Orthorhombic Fe2Co4Si3Ge from first principles

This crystal was modelled from FeCo2Ge2 (Pmma) by replacing 75% of the Ge by Si in an ordered pattern.

Method
Quantum ESPRESSO relaxed the cell in PBEsol, with GBRV 1.5 ultrasoft PBEsol pseudopotentials, cutoffs of 40 Ry for the orbitals and 320 Ry for the density, and Gaussian smearing of 0.1 eV. That geometry also served for r2SCAN (GPAW) and OFR2 (VASP). A copy was also relaxed with the machine-learned potential MACE-MPA-0.

Computing times, on virtual CPUs of a shared Intel Xeon server
Method | k-points | One run
PBEsol (Quantum ESPRESSO) | 6×8×5 | 4.6 min on 8 CPUs
r2SCAN (GPAW) | 6×8×5 | not given
OFR2 (VASP) | 6×8×5 | not given
MACE-MPA-0 | n/a | under 1 s on 1 CPU
PBEsol+DMFT (w2dynamics) | 10×8×6 | not given
One run is the wall time to compute the 10-atom cell from scratch, at fixed geometry with those k-points, plus any analysis of its bands, orbitals and charges, which differs between methods. DMFT's k-points and times are for primitive cells, which can have fewer atoms, and one run covers its bands and all the iterations of its loop.

OFR2 is an orbital-free form of r2SCAN, made for metals, which takes the density's Laplacian in place of the kinetic energy density. The density of states is a broadened average over interpolated bands, and can be 20% or more from the value at the Fermi level itself. The spins were started parallel, and another order may lie lower.

Structure
The crystal is orthorhombic, Pmm2 (No. 25), with a = 3.721 Å, b = 4.813 Å, c = 6.486 Å. Its sites are Fe 2g (0, 0.249, 0.003); Co 2h (1/2, 0.247, 0.498), 1d (1/2, 1/2, 0.834), 1c (1/2, 0, 0.169); Ge 1b (0, 1/2, 0.618); Si 1a (0, 0, 0.376), 1d (1/2, 1/2, 0.192), 1c (1/2, 0, 0.809).

Properties
Formation energy (eV/atom): PBEsol gives −0.382, MACE-MPA-0 gives −0.311
Spin moment per atom (μB): PBEsol gives 0.45, r2SCAN gives 0.61, OFR2 gives 0.47
Volume per atom (Å³): PBEsol gives 11.62, MACE-MPA-0 gives 12.09
Density of states within 0.4 eV of E_F (states/eV per atom): PBEsol gives 0.80, r2SCAN gives 0.61, OFR2 gives 0.71

It has no band gap in PBEsol, and the states at the Fermi level are mainly Co d and Fe d. Dynamical mean-field theory (PBEsol+DMFT in w2dynamics; U = 7.3 eV and J = 0.88 eV on Co d; U = 6.6 eV and J = 0.82 eV on Fe d) describes the paramagnet at 600 K. Such results depend on U and J. The paramagnet is a bad metal, in which d electrons of Fe scatter too strongly to form quasiparticles, so it has no mass enhancement. It has unscreened d moments of up to 1.8 μB.

Stability
At 0 K, MACE-MPA-0 finds it unstable against strain. Its PBEsol energy of mixing from FeCo2Ge2 and FeCo2Si2 in the Pmma structure is +9 meV/atom.